Relaxed structures from a DFT study of interstitial K in HfO2 (Pca21)

They can include metastable forms and reference structures, such as a clean host or a free molecule. Learned potentials proposed many of the starting structures, and made any amorphous part.

A periodic cell (Hf32KO64, charge +1), relaxed in r2SCAN:
97
Lattice="10.4923 0 0 5.2462 -10.0601 0 5.2462 0 -10.1175" pbc="T T T"
Hf 8.093 -1.237 -10.047
K 13.766 -8.308 -9.252
O 11.919 -5.241 -8.954
O 9.668 -0.199 -9.043
O 17.168 -5.225 -8.872
O 14.508 -5.008 -8.927
O 9.295 -4.844 -8.901
O 12.125 -0.112 -8.889
O 19.914 -9.908 -8.844
O 6.824 -0.139 -8.739
O 11.245 -2.878 -8.384
O 16.3 -7.901 -8.329
O 11.243 -7.843 -8.314
O 8.579 -7.211 -8.344
O 5.967 -2.864 -8.341
O 8.605 -2.251 -8.294
O 13.878 -2.234 -8.338
Hf 18.225 -8.871 -7.564
Hf 10.309 -6.168 -7.629
Hf 7.701 -3.884 -7.607
Hf 12.966 -3.906 -7.635
Hf 5.096 -1.203 -7.564
Hf 15.59 -6.203 -7.48
Hf 10.391 -1.272 -7.546
O 13.653 -7 -7.288
Hf 12.657 -8.792 -7.084
O 14.253 -9.86 -6.388
O 11.713 -5.218 -6.385
O 9.095 -4.841 -6.365
O 9.008 -9.883 -6.307
O 6.487 -5.201 -6.342
O 14.407 -4.704 -6.348
O 11.674 -0.176 -6.333
O 6.283 -0.143 -6.177
O 12.366 -2.846 -5.873
O 7.169 -7.874 -5.812
O 9.793 -7.21 -5.838
O 7.138 -2.822 -5.816
O 4.523 -2.147 -5.77
O 9.759 -2.183 -5.743
O 15.226 -7.063 -5.477
O 12.299 -7.95 -5.326
Hf 8.046 -6.188 -5.088
Hf 13.357 -6.193 -5.147
Hf 10.676 -3.88 -5.072
Hf 5.406 -3.841 -5.079
Hf 13.251 -1.215 -5.076
Hf 15.938 -8.88 -5.032
Hf 8.03 -1.189 -5.032
Hf 10.482 -8.852 -4.865
O 14.528 -9.865 -3.826
O 11.906 -5.25 -3.848
O 6.661 -5.218 -3.844
O 9.269 -4.848 -3.848
O 14.509 -4.837 -3.833
O 6.628 -0.212 -3.763
O 11.892 -0.206 -3.787
O 9.2 -9.933 -3.746
O 8.623 -7.255 -3.351
O 11.209 -2.868 -3.276
O 5.962 -2.841 -3.29
O 3.328 -2.215 -3.291
O 8.598 -2.129 -3.25
O 5.967 -7.936 -3.23
O 13.798 -7.179 -3.215
O 11.113 -7.992 -3.029
Hf 12.984 -8.904 -2.58
Hf 5.051 -6.238 -2.602
Hf 12.954 -3.888 -2.561
Hf 7.687 -3.799 -2.634
Hf 7.693 -8.89 -2.524
Hf 10.345 -6.203 -2.542
Hf 5.057 -1.2 -2.535
Hf 10.366 -1.164 -2.529
O 6.445 -5.138 -1.385
O 9.125 -4.73 -1.386
O 14.368 -9.862 -1.28
O 11.72 -5.237 -1.29
O 3.847 -4.862 -1.309
O 6.541 -0.29 -1.285
O 9.102 -9.825 -1.241
O 1.247 -0.156 -1.216
O 7.113 -7.716 -0.855
O 4.529 -2.223 -0.814
O 12.49 -7.916 -0.727
O 4.566 -7.188 -0.729
O 9.763 -7.131 -0.736
O 1.947 -2.893 -0.723
O 7.214 -2.896 -0.735
O 9.857 -2.169 -0.736
Hf 7.975 -5.93 -0.275
Hf 10.879 -8.979 -0.095
Hf 5.405 -3.842 -0.057
Hf 5.415 -8.867 -0.002
Hf 13.307 -6.192 -0.034
Hf 10.711 -3.871 -0.004
Hf 8.122 -1.215 -0.013

A periodic cell (Hf32KO64, charge -1), relaxed in r2SCAN:
97
Lattice="10.4923 0 0 5.2462 -10.0601 0 5.2462 0 -10.1175" pbc="T T T"
Hf 15.93 -3.833 -10.061
Hf 13.342 -1.19 -10.09
K 16.304 -6.851 -9.199
O 14.486 -9.874 -8.99
O 17.476 -4.879 -9.022
O 19.769 -9.884 -8.877
O 9.448 -4.915 -8.879
O 6.616 -0.217 -8.923
O 11.869 -0.033 -8.888
O 11.994 -5.225 -8.824
O 14.642 -4.893 -8.731
O 11.161 -7.903 -8.37
O 8.585 -2.171 -8.357
O 13.849 -7.252 -8.339
O 8.373 -7.203 -8.336
O 5.95 -2.802 -8.309
O 11.216 -2.811 -8.322
O 13.809 -2.193 -8.277
Hf 12.924 -8.944 -7.703
Hf 10.317 -1.098 -7.677
Hf 10.326 -6.232 -7.585
Hf 5.049 -1.171 -7.618
Hf 18.159 -8.892 -7.474
Hf 12.913 -3.858 -7.539
Hf 7.72 -3.776 -7.541
O 16.219 -8.09 -7.211
Hf 15.187 -6.296 -7.023
O 9.081 -9.904 -6.369
O 14.306 -9.88 -6.413
O 6.304 -5.234 -6.36
O 6.457 -0.21 -6.394
O 11.533 -5.193 -6.299
O 8.984 -4.867 -6.329
O 11.749 -0.334 -6.335
O 14.054 -4.921 -6.142
O 12.399 -7.881 -5.978
O 9.725 -7.247 -5.881
O 9.722 -2.183 -5.88
O 12.369 -2.875 -5.758
O 4.505 -2.207 -5.808
O 7.109 -2.856 -5.74
O 7.326 -8.032 -5.453
O 14.863 -7.157 -5.259
Hf 10.661 -8.895 -5.169
Hf 15.946 -8.906 -5.135
Hf 10.605 -3.797 -5.059
Hf 8.045 -1.153 -5.089
Hf 13.264 -1.186 -5.077
Hf 8.038 -6.214 -5.03
Hf 5.374 -3.816 -4.964
Hf 12.996 -6.384 -4.732
O 14.513 -9.882 -3.887
O 9.255 -9.803 -3.889
O 6.609 -0.169 -3.886
O 6.647 -5.224 -3.807
O 9.259 -4.836 -3.788
O 11.879 -0.186 -3.831
O 11.389 -7.573 -3.691
O 11.837 -5.058 -3.735
O 14.49 -4.841 -3.734
O 11.19 -2.771 -3.285
O 3.359 -2.158 -3.304
O 8.57 -2.18 -3.287
O 5.918 -7.92 -3.194
O 8.604 -7.168 -3.25
O 5.975 -2.865 -3.225
O 13.721 -7.133 -2.931
Hf 7.676 -8.864 -2.604
Hf 5.08 -6.211 -2.555
Hf 5.093 -1.071 -2.599
Hf 10.295 -1.115 -2.565
Hf 12.784 -8.932 -2.472
Hf 10.305 -6.207 -2.53
Hf 7.707 -3.847 -2.506
Hf 12.948 -3.781 -2.545
O 8.965 -10.016 -1.381
O 14.34 -9.842 -1.298
O 6.475 -5.26 -1.275
O 3.891 -4.742 -1.27
O 6.654 -0.562 -1.258
O 1.192 -0.18 -1.319
O 11.71 -5.3 -1.234
O 9.117 -4.875 -1.225
O 9.699 -7.345 -0.89
O 12.374 -2.839 -0.801
O 12.356 -7.959 -0.698
O 7.173 -7.913 -0.723
O 4.604 -7.159 -0.681
O 7.265 -2.979 -0.651
O 4.57 -2.154 -0.706
O 9.803 -2.159 -0.726
Hf 10.635 -9.148 -0.412
Hf 5.399 -8.912 -0.059
Hf 13.451 -6.115 -0.097
Hf 8.016 -6.219 -0.009
Hf 5.472 -3.817 -0.008
Hf 2.757 -1.209 -0.045

A periodic cell (Hf32KO64, charge -1, atomic moments summing to 1.6 μB), relaxed in r2SCAN:
97
Lattice="10.4923 0 0 5.2462 -10.0601 0 5.2462 0 -10.1175" pbc="T T T"
Hf 15.935 -3.838 -10.058
Hf 13.364 -1.189 -10.109
K 16.276 -6.895 -9.258
O 14.494 -9.882 -8.974
O 17.466 -4.895 -9.017
O 19.767 -9.89 -8.868
O 9.443 -4.918 -8.877
O 6.619 -0.207 -8.91
O 11.868 -0.073 -8.91
O 11.995 -5.223 -8.831
O 14.645 -4.903 -8.738
O 11.159 -7.903 -8.347
O 13.838 -7.254 -8.337
O 8.372 -7.215 -8.342
O 5.947 -2.802 -8.307
O 11.207 -2.826 -8.306
O 8.575 -2.172 -8.348
O 13.812 -2.2 -8.289
Hf 12.923 -8.94 -7.682
Hf 10.308 -1.115 -7.66
Hf 10.325 -6.229 -7.579
Hf 5.044 -1.171 -7.607
Hf 18.152 -8.905 -7.487
Hf 12.916 -3.859 -7.542
Hf 7.713 -3.782 -7.542
O 16.221 -8.095 -7.23
Hf 15.212 -6.29 -7.055
O 9.075 -9.901 -6.358
O 14.302 -9.879 -6.397
O 6.316 -5.228 -6.355
O 6.45 -0.208 -6.385
O 11.548 -5.194 -6.303
O 8.993 -4.858 -6.331
O 11.748 -0.334 -6.336
O 14.074 -4.918 -6.151
O 12.397 -7.884 -5.944
O 9.737 -7.23 -5.859
O 9.718 -2.176 -5.865
O 12.371 -2.872 -5.758
O 4.499 -2.208 -5.808
O 7.106 -2.852 -5.732
O 7.325 -8.027 -5.47
O 14.866 -7.152 -5.294
Hf 10.656 -8.898 -5.148
Hf 15.948 -8.896 -5.142
Hf 10.607 -3.797 -5.064
Hf 13.268 -1.187 -5.062
Hf 8.029 -1.148 -5.072
Hf 8.035 -6.208 -5.038
Hf 5.371 -3.815 -4.963
Hf 13.013 -6.366 -4.75
O 14.508 -9.862 -3.869
O 9.262 -9.794 -3.862
O 6.606 -0.14 -3.88
O 6.645 -5.217 -3.807
O 9.252 -4.819 -3.789
O 11.875 -0.179 -3.83
O 11.83 -5.07 -3.745
O 14.486 -4.835 -3.739
O 11.37 -7.618 -3.612
O 8.586 -7.152 -3.267
O 11.189 -2.774 -3.287
O 3.349 -2.17 -3.296
O 8.566 -2.167 -3.28
O 5.904 -7.904 -3.208
O 5.965 -2.879 -3.203
O 13.745 -7.114 -2.961
Hf 7.663 -8.842 -2.602
Hf 5.09 -6.192 -2.553
Hf 5.075 -1.096 -2.557
Hf 10.306 -1.113 -2.567
Hf 12.875 -8.923 -2.48
Hf 10.295 -6.198 -2.534
Hf 7.707 -3.841 -2.504
Hf 12.939 -3.793 -2.543
O 8.877 -9.996 -1.392
O 6.761 -0.535 -1.368
O 14.386 -9.816 -1.281
O 6.482 -5.25 -1.271
O 3.89 -4.732 -1.266
O 1.169 -0.181 -1.305
O 11.709 -5.288 -1.243
O 9.117 -4.877 -1.222
O 9.689 -7.388 -0.947
O 12.378 -2.838 -0.798
O 12.367 -7.967 -0.739
O 7.149 -7.899 -0.726
O 4.603 -7.148 -0.683
O 9.808 -2.164 -0.734
O 4.585 -2.118 -0.677
O 7.259 -2.964 -0.645
Hf 10.629 -9.281 -0.419
Hf 13.442 -6.128 -0.096
Hf 5.402 -8.9 -0.046
Hf 8.026 -6.229 -0.015
Hf 5.473 -3.82 0.001
Hf 2.734 -1.2 -0.04

A periodic cell (Hf32KO64, charge -3), relaxed in r2SCAN:
97
Lattice="10.4923 0 0 5.2462 -10.0601 0 5.2462 0 -10.1175" pbc="T T T"
Hf 18.592 -6.181 -10.078
Hf 10.623 -3.892 -10.074
Hf 8.1 -1.362 -10.079
K 13.486 -8.826 -9.321
O 9.78 -0.354 -9.171
O 6.542 -0.476 -9.059
O 19.842 -9.837 -8.884
O 9.152 -4.726 -8.915
O 14.506 -4.723 -8.896
O 12.138 -0.068 -8.925
O 17.106 -5.29 -8.843
O 11.89 -5.165 -8.831
O 11.361 -7.924 -8.492
O 11.222 -2.831 -8.355
O 16.372 -7.921 -8.317
O 13.755 -6.889 -8.253
O 5.938 -2.941 -8.282
O 13.841 -2.139 -8.312
O 8.673 -7.19 -8.234
O 8.539 -2.221 -8.238
Hf 5.151 -1.14 -7.656
Hf 18.244 -8.849 -7.606
Hf 15.52 -6.162 -7.627
Hf 7.692 -3.938 -7.577
Hf 12.943 -3.829 -7.578
Hf 10.368 -1.243 -7.531
Hf 10.532 -6.493 -7.239
Hf 12.794 -8.33 -6.929
O 14.348 -9.882 -6.424
O 9.092 -9.841 -6.371
O 6.486 -0.157 -6.36
O 11.732 -0.165 -6.396
O 6.4 -5.229 -6.298
O 9.036 -4.858 -6.284
O 14.322 -4.797 -6.338
O 11.653 -5.054 -6.248
O 14.857 -7.288 -5.891
O 7.128 -7.858 -5.796
O 7.135 -2.862 -5.76
O 12.344 -2.776 -5.814
O 4.538 -2.138 -5.787
O 9.728 -2.172 -5.732
O 9.75 -7.098 -5.414
Hf 15.871 -8.905 -5.162
Hf 5.367 -3.834 -5.07
Hf 7.978 -1.129 -5.13
Hf 13.288 -1.147 -5.118
Hf 10.655 -8.882 -5.005
Hf 7.964 -6.161 -5.008
Hf 13.166 -6.202 -5.024
Hf 10.575 -3.84 -5.008
O 12.623 -8.234 -4.843
O 14.488 -9.873 -3.87
O 11.825 -0.213 -3.892
O 9.157 -9.865 -3.829
O 6.596 -5.193 -3.773
O 9.193 -4.792 -3.757
O 14.491 -4.823 -3.817
O 6.53 -0.318 -3.81
O 11.791 -5.26 -3.746
O 5.87 -7.881 -3.377
O 3.276 -2.198 -3.313
O 8.535 -2.139 -3.255
O 8.468 -7.136 -3.168
O 5.902 -2.871 -3.248
O 11.174 -2.87 -3.222
O 13.794 -7.078 -3.058
O 11.02 -8.009 -2.95
Hf 12.91 -8.853 -2.679
Hf 7.629 -8.893 -2.605
Hf 12.931 -3.903 -2.551
Hf 5.004 -1.172 -2.562
Hf 10.292 -1.145 -2.587
Hf 5.064 -6.213 -2.515
Hf 10.236 -6.224 -2.476
Hf 7.643 -3.793 -2.538
O 1.161 -0.107 -1.393
O 9.005 -9.906 -1.316
O 14.298 -9.859 -1.348
O 6.423 -5.157 -1.255
O 3.811 -4.879 -1.297
O 9.058 -4.807 -1.274
O 6.483 -0.249 -1.323
O 11.676 -5.245 -1.244
O 7.086 -7.739 -0.921
O 4.516 -2.312 -0.867
O 9.827 -2.159 -0.752
O 12.502 -7.903 -0.698
O 4.562 -7.174 -0.68
O 1.931 -2.928 -0.744
O 7.182 -2.852 -0.707
O 9.748 -7.194 -0.608
Hf 5.39 -8.904 -0.053
Hf 10.869 -8.905 -0.087
Hf 7.977 -6.058 -0.02
Hf 10.66 -3.852 -0.004
Hf 8.077 -1.171 -0.04

A periodic cell (Hf32KO64, charge -3, atomic moments summing to 1.7 μB), relaxed in r2SCAN:
97
Lattice="10.4923 0 0 5.2462 -10.0601 0 5.2462 0 -10.1175" pbc="T T T"
Hf 18.553 -6.183 -10.075
Hf 10.613 -3.87 -10.05
Hf 15.902 -3.839 -10.112
Hf 8.096 -1.337 -10.048
K 13.274 -8.736 -9.653
O 9.628 -0.182 -9.078
O 6.497 -0.471 -9.031
O 19.777 -9.839 -8.875
O 9.198 -4.787 -8.863
O 14.501 -4.739 -8.865
O 12.051 -0.133 -8.885
O 17.11 -5.268 -8.828
O 11.858 -5.2 -8.768
O 11.312 -7.927 -8.469
O 16.428 -7.897 -8.32
O 13.797 -6.991 -8.251
O 5.941 -2.939 -8.265
O 11.232 -2.825 -8.333
O 8.571 -2.245 -8.258
O 13.84 -2.147 -8.299
O 8.649 -7.196 -8.225
Hf 18.224 -8.863 -7.605
Hf 15.529 -6.168 -7.621
Hf 7.692 -3.931 -7.56
Hf 12.948 -3.835 -7.557
Hf 10.366 -1.208 -7.564
Hf 5.136 -1.146 -7.643
Hf 10.495 -6.401 -7.361
Hf 12.873 -8.345 -6.978
O 9.106 -9.85 -6.37
O 14.346 -9.894 -6.395
O 11.741 -0.191 -6.383
O 6.487 -0.125 -6.358
O 6.409 -5.241 -6.28
O 9.044 -4.856 -6.281
O 14.325 -4.826 -6.317
O 11.664 -5.08 -6.231
O 14.861 -7.316 -5.912
O 7.14 -7.88 -5.81
O 7.152 -2.862 -5.759
O 12.375 -2.806 -5.786
O 4.556 -2.16 -5.779
O 9.757 -2.17 -5.751
O 9.775 -7.135 -5.548
Hf 15.875 -8.93 -5.17
Hf 13.313 -1.169 -5.112
Hf 7.997 -1.139 -5.112
Hf 10.66 -8.88 -4.999
Hf 7.988 -6.184 -5.026
Hf 13.218 -6.201 -4.974
Hf 5.381 -3.857 -5.033
Hf 10.596 -3.834 -5.002
O 12.64 -8.229 -4.866
O 9.196 -9.88 -3.851
O 14.507 -9.883 -3.851
O 11.845 -0.236 -3.884
O 14.527 -4.863 -3.794
O 9.23 -4.818 -3.765
O 6.551 -0.314 -3.801
O 11.834 -5.261 -3.729
O 6.649 -5.213 -3.748
O 16.371 -7.888 -3.472
O 8.53 -7.185 -3.26
O 3.301 -2.214 -3.307
O 8.559 -2.151 -3.263
O 5.92 -2.87 -3.245
O 11.184 -2.873 -3.214
O 11.038 -7.99 -2.991
O 13.847 -7.107 -3.042
Hf 7.612 -8.883 -2.661
Hf 12.907 -8.848 -2.666
Hf 10.306 -1.154 -2.566
Hf 10.24 -6.216 -2.465
Hf 12.954 -3.907 -2.526
Hf 7.654 -3.796 -2.525
Hf 5.019 -1.164 -2.548
Hf 5.16 -6.303 -2.413
O 9.011 -9.918 -1.366
O 1.165 -0.061 -1.378
O 14.284 -9.861 -1.337
O 3.809 -4.878 -1.264
O 9.086 -4.785 -1.283
O 6.468 -0.231 -1.303
O 6.911 -7.558 -1.165
O 11.674 -5.243 -1.225
O 6.396 -5.068 -1.237
O 4.53 -2.273 -0.821
O 12.47 -7.894 -0.703
O 1.916 -2.912 -0.741
O 7.185 -2.825 -0.704
O 9.824 -2.138 -0.732
O 4.51 -7.182 -0.624
O 9.71 -7.2 -0.639
Hf 10.816 -8.896 -0.055
Hf 5.318 -8.93 -0.042
Hf 7.965 -6.032 -0.007
Hf 8.049 -1.165 -0.026

A periodic cell (Hf32KO64, charge -2, atomic moments summing to 0.8 μB), relaxed in r2SCAN:
97
Lattice="10.4923 0 0 5.2462 -10.0601 0 5.2462 0 -10.1175" pbc="T T T"
Hf 18.58 -6.183 -10.086
Hf 10.621 -3.882 -10.078
Hf 15.904 -3.846 -10.116
Hf 8.096 -1.358 -10.076
K 13.449 -8.804 -9.372
O 9.749 -0.324 -9.154
O 6.542 -0.466 -9.045
O 19.828 -9.843 -8.883
O 9.192 -4.771 -8.89
O 14.504 -4.744 -8.892
O 12.117 -0.084 -8.916
O 17.113 -5.282 -8.842
O 11.883 -5.18 -8.824
O 11.325 -7.94 -8.446
O 11.228 -2.836 -8.352
O 16.371 -7.917 -8.317
O 5.937 -2.939 -8.282
O 8.552 -2.239 -8.257
O 13.846 -2.144 -8.311
O 8.653 -7.193 -8.238
O 13.737 -6.907 -8.213
Hf 5.148 -1.139 -7.653
Hf 18.23 -8.856 -7.602
Hf 15.529 -6.164 -7.622
Hf 7.692 -3.935 -7.578
Hf 12.95 -3.827 -7.572
Hf 10.372 -1.24 -7.542
Hf 10.487 -6.421 -7.339
Hf 12.839 -8.326 -6.924
O 14.343 -9.881 -6.419
O 9.099 -9.832 -6.367
O 11.734 -0.175 -6.389
O 6.481 -0.106 -6.36
O 6.404 -5.232 -6.296
O 11.666 -5.082 -6.257
O 9.04 -4.86 -6.288
O 14.326 -4.805 -6.326
O 14.847 -7.3 -5.89
O 7.12 -7.86 -5.799
O 7.135 -2.853 -5.773
O 12.354 -2.79 -5.809
O 4.545 -2.134 -5.787
O 9.735 -2.174 -5.741
O 9.754 -7.128 -5.516
Hf 15.879 -8.913 -5.151
Hf 5.375 -3.832 -5.067
Hf 13.293 -1.153 -5.117
Hf 7.987 -1.134 -5.124
Hf 10.639 -8.882 -4.986
Hf 7.972 -6.171 -5.016
Hf 13.199 -6.18 -4.983
Hf 10.587 -3.841 -5.014
O 12.612 -8.209 -4.845
O 14.49 -9.872 -3.864
O 11.837 -0.213 -3.885
O 9.177 -9.867 -3.83
O 6.609 -5.198 -3.772
O 9.211 -4.806 -3.764
O 14.496 -4.838 -3.813
O 6.538 -0.311 -3.811
O 11.807 -5.258 -3.745
O 5.874 -7.881 -3.382
O 5.905 -2.872 -3.25
O 3.282 -2.199 -3.313
O 8.538 -2.14 -3.264
O 8.492 -7.155 -3.201
O 11.175 -2.871 -3.225
O 13.803 -7.082 -3.055
O 11.019 -8.005 -2.955
Hf 12.911 -8.857 -2.672
Hf 7.628 -8.891 -2.605
Hf 5.011 -1.174 -2.558
Hf 10.295 -1.149 -2.583
Hf 5.081 -6.224 -2.497
Hf 10.241 -6.22 -2.468
Hf 12.931 -3.891 -2.54
Hf 7.647 -3.793 -2.543
O 1.154 -0.097 -1.387
O 9.002 -9.906 -1.322
O 14.294 -9.859 -1.341
O 3.812 -4.873 -1.287
O 9.054 -4.807 -1.277
O 6.481 -0.247 -1.319
O 11.671 -5.242 -1.24
O 6.425 -5.147 -1.25
O 7.061 -7.71 -0.941
O 4.514 -2.303 -0.86
O 9.822 -2.159 -0.754
O 12.492 -7.903 -0.699
O 4.555 -7.177 -0.67
O 1.926 -2.925 -0.74
O 7.18 -2.854 -0.707
O 9.73 -7.192 -0.599
Hf 5.366 -8.917 -0.057
Hf 10.86 -8.907 -0.082
Hf 7.974 -6.045 -0.028
Hf 8.071 -1.175 -0.036

A periodic cell (Hf32KO64, atomic moments summing to 0.8 μB), relaxed in r2SCAN:
97
Lattice="10.4923 0 0 5.2462 -10.0601 0 5.2462 0 -10.1175" pbc="T T T"
Hf 8.084 -1.222 -10.061
K 13.748 -8.292 -9.195
O 9.654 -0.191 -9.069
O 11.927 -5.212 -8.953
O 19.895 -9.895 -8.867
O 17.171 -5.221 -8.876
O 14.507 -5.016 -8.923
O 9.301 -4.84 -8.894
O 12.11 -0.105 -8.895
O 6.776 -0.131 -8.768
O 11.233 -7.788 -8.41
O 11.234 -2.862 -8.372
O 16.287 -7.902 -8.318
O 8.566 -7.2 -8.326
O 5.958 -2.88 -8.323
O 8.581 -2.237 -8.296
O 13.87 -2.231 -8.347
Hf 18.231 -8.877 -7.573
Hf 10.307 -6.171 -7.618
Hf 7.704 -3.886 -7.596
Hf 12.965 -3.899 -7.624
Hf 5.094 -1.2 -7.583
Hf 10.37 -1.241 -7.552
Hf 15.563 -6.21 -7.464
O 13.601 -6.982 -7.242
Hf 12.518 -8.775 -7.067
O 9.052 -9.897 -6.351
O 14.275 -9.86 -6.383
O 11.712 -5.219 -6.375
O 9.094 -4.842 -6.362
O 6.485 -5.228 -6.348
O 14.41 -4.704 -6.344
O 11.699 -0.189 -6.349
O 6.401 -0.353 -6.171
O 12.379 -2.856 -5.854
O 7.191 -7.9 -5.797
O 9.813 -7.166 -5.788
O 7.18 -2.901 -5.766
O 4.523 -2.164 -5.779
O 9.77 -2.193 -5.759
O 15.242 -7.064 -5.472
O 12.466 -8.047 -5.17
Hf 15.919 -8.903 -5.056
Hf 8.049 -6.195 -5.08
Hf 13.362 -6.214 -5.125
Hf 10.675 -3.882 -5.072
Hf 5.416 -3.847 -5.08
Hf 8.041 -1.184 -5.062
Hf 13.269 -1.206 -5.088
Hf 10.581 -8.884 -4.966
O 9.205 -9.91 -3.8
O 14.521 -9.867 -3.827
O 11.905 -5.255 -3.842
O 6.658 -5.22 -3.839
O 9.269 -4.836 -3.845
O 14.512 -4.834 -3.828
O 6.622 -0.237 -3.754
O 11.88 -0.216 -3.81
O 8.585 -7.208 -3.3
O 11.207 -2.873 -3.27
O 5.947 -2.847 -3.278
O 3.321 -2.201 -3.292
O 5.949 -7.949 -3.234
O 13.811 -7.144 -3.157
O 8.602 -2.131 -3.243
O 11.097 -7.988 -3.029
Hf 7.695 -8.89 -2.556
Hf 12.964 -8.887 -2.612
Hf 5.065 -6.237 -2.593
Hf 12.954 -3.885 -2.564
Hf 7.683 -3.791 -2.637
Hf 5.052 -1.175 -2.556
Hf 10.336 -6.21 -2.546
Hf 10.358 -1.164 -2.536
O 6.442 -5.128 -1.376
O 9.117 -4.725 -1.377
O 14.359 -9.855 -1.3
O 9.096 -9.818 -1.267
O 11.716 -5.232 -1.29
O 3.847 -4.843 -1.301
O 6.53 -0.273 -1.29
O 1.252 -0.16 -1.241
O 7.123 -7.724 -0.871
O 4.523 -2.21 -0.819
O 12.49 -7.907 -0.723
O 4.571 -7.172 -0.72
O 9.767 -7.129 -0.717
O 1.942 -2.889 -0.721
O 7.206 -2.878 -0.74
O 9.858 -2.16 -0.726
Hf 7.967 -5.936 -0.276
Hf 10.864 -8.959 -0.109
Hf 5.404 -3.823 -0.05
Hf 5.419 -8.868 -0.026
Hf 13.311 -6.185 -0.036
Hf 10.707 -3.871 0
Hf 8.112 -1.195 -0.028

A periodic cell (Hf32KO64, charge +1), relaxed in r2SCAN:
97
Lattice="10.4923 0 0 5.2462 -10.0601 0 5.2462 0 -10.1175" pbc="T T T"
Hf 10.7 -8.861 -10.069
Hf 10.716 -3.856 -10.107
Hf 15.922 -3.869 -10.099
Hf 13.288 -1.158 -10.073
Hf 15.78 -8.76 -9.97
O 12 -5.189 -8.886
O 14.643 -5.077 -8.899
O 9.316 -4.805 -8.852
O 6.672 -0.262 -8.875
O 19.822 -9.863 -8.814
O 14.009 -7.695 -8.836
O 17.239 -5.208 -8.813
O 11.946 -0.151 -8.814
O 9.347 -0.005 -8.842
O 11.234 -2.812 -8.357
O 8.584 -7.195 -8.302
O 5.934 -2.893 -8.28
O 8.584 -2.186 -8.279
O 13.848 -2.161 -8.308
O 11.302 -7.889 -8.236
O 16.477 -7.86 -8.217
Hf 13.003 -9.131 -7.666
Hf 18.228 -8.889 -7.575
Hf 10.232 -6.168 -7.597
Hf 5.089 -1.203 -7.56
Hf 15.795 -6.109 -7.507
Hf 7.731 -3.811 -7.547
Hf 12.929 -3.719 -7.485
Hf 10.391 -1.194 -7.546
K 13.11 -6.436 -7.19
O 11.517 -5.002 -6.386
O 14.482 -4.617 -6.408
O 14.37 -9.884 -6.323
O 9.113 -9.836 -6.301
O 6.513 -5.192 -6.254
O 9.024 -4.86 -6.315
O 6.487 -0.238 -6.334
O 11.739 -0.156 -6.297
O 7.16 -7.843 -5.794
O 9.831 -7.192 -5.786
O 12.39 -2.743 -5.776
O 9.762 -2.163 -5.775
O 12.497 -8.062 -5.689
O 14.98 -7.153 -5.695
O 7.154 -2.838 -5.732
O 4.557 -2.099 -5.722
Hf 10.693 -8.9 -5.086
Hf 15.934 -8.86 -5.049
Hf 8.061 -6.201 -5.026
Hf 5.388 -3.844 -5.033
Hf 10.641 -3.792 -5.026
Hf 8.048 -1.151 -5.023
Hf 13.322 -1.107 -5.019
Hf 13.208 -6.551 -4.493
O 9.326 -9.825 -3.757
O 14.531 -9.839 -3.772
O 6.695 -5.192 -3.767
O 11.932 -5.136 -3.795
O 14.545 -4.98 -3.777
O 9.292 -4.797 -3.803
O 6.635 -0.184 -3.752
O 11.924 -0.159 -3.774
O 11.468 -7.683 -3.419
O 5.999 -7.846 -3.298
O 8.658 -7.204 -3.286
O 5.936 -2.857 -3.207
O 11.223 -2.822 -3.209
O 3.348 -2.163 -3.245
O 8.592 -2.128 -3.235
O 13.935 -7.294 -2.879
Hf 10.349 -6.133 -2.574
Hf 7.721 -8.87 -2.519
Hf 7.71 -3.8 -2.533
Hf 12.985 -3.822 -2.493
Hf 5.083 -1.16 -2.489
Hf 10.348 -1.149 -2.492
Hf 12.89 -8.999 -2.372
Hf 5.212 -6.189 -2.449
O 6.533 -5.177 -1.257
O 11.74 -5.229 -1.259
O 3.89 -4.833 -1.263
O 9.132 -4.792 -1.297
O 9.045 -9.872 -1.229
O 14.335 -9.867 -1.211
O 1.215 -0.166 -1.249
O 6.409 -0.16 -1.205
O 9.822 -7.212 -0.937
O 7.106 -7.819 -0.843
O 1.928 -2.889 -0.702
O 7.185 -2.812 -0.732
O 4.538 -2.205 -0.735
O 9.81 -2.167 -0.685
O 12.38 -7.895 -0.632
O 4.614 -7.147 -0.576
Hf 8.123 -6.215 -0.12
Hf 13.319 -6.198 -0.014
Hf 2.836 -1.227 -0.015
